Monoclinic Ag2ZnSnS4 from first principles

This crystal was built from Cu2ZnSnS4 (P-42c) by replacing Cu by Ag, then rearranging the Ag and Sn atoms into a pattern of space group P2.

The geometry is from r2SCAN (VASP, 450 eV cutoff) under symmetry constraints. Values from PBEsol (VASP) follow a separate relaxation.

Computing times, on virtual CPUs of a shared Intel Xeon server
Method | k-points | One run
r2SCAN (VASP) | 5×5×3 | not given
r2SCAN (GPAW) | 5×5×3 | 11 min on 8 CPUs
PBEsol (VASP) | 5×5×3 | not given
HSE06 (VASP) | 3×3×2 | not given
One run is the wall time to compute the 16-atom cell from scratch, at fixed geometry with those k-points, plus any analysis of its bands, orbitals and charges, which differs between methods.

The formation energy's elemental references include the S8 molecule. The density of states is a broadened average over interpolated bands, and can be 20% or more from the value at the Fermi level itself.

The crystal is monoclinic (P2). Its primitive cell in fractional coordinates:
a, b, c = 5.839, 5.606, 11.392 Å; α, β, γ = 90°, 90°, 87.78°
S 0.2761 0.2519 0.6212
S 0.2599 0.733 0.3801
S 0.7363 0.7369 0.6212
S 0.7525 0.2558 0.3801
S 0.2672 0.7465 0.8754
S 0.2752 0.2676 0.112
S 0.7452 0.2424 0.8754
S 0.7372 0.7212 0.112
Ag 0.5062 0.9944 0.2385
Ag 0.0062 0.4944 0.7604
Ag 0.0062 0.9944 0.0312
Ag 0.0062 0.4944 0.2382
Sn 0.0062 0.9944 0.4971
Sn 0.5062 0.9944 0.7636
Zn 0.5062 0.4944 0.0038
Zn 0.5062 0.4944 0.4945

At 0 K, the machine-learned potential PET-OMat-S finds it unstable, with imaginary vibration in a supercell of 64 atoms (down to 67i cm⁻¹). In r2SCAN another ordering, of space group P-42c, lies 120 meV/atom lower.

Property | Method and value
Formation energy (eV/atom) | r2SCAN gives −0.371, PBEsol gives −0.285
Volume per atom (Å³) | r2SCAN gives 23.29, PBEsol gives 22.60
Density of states within 0.4 eV of E_F (states/eV per atom) | r2SCAN gives 0.25, PBEsol gives 0.30

It has no band gap in r2SCAN, and the states at the Fermi level are mainly S p and Ag d.

A sample of this composition has been made, with a cell that fits I-4 (Mangelis et al., 2019).